Relaxed structures: MgSiO3

In MgSiO3, every Si atom was replaced by C, Ti, Hf or Pb. Each began in the structure of MgSiO3, and the atoms and the lattice relaxed within its symmetry.

MgCO3 (R-3c), held on the lattice of MgSiO3, relaxed in PBEsol:
{"group": "R-3c", "cell": {"a": 4.846, "c": 12.419}, "sites": [["C", "6a", 0, 0, 0.25], ["Mg", "6b", 0, 0, 0], ["O", "18e", 0, 0.2653, 0.25]]}
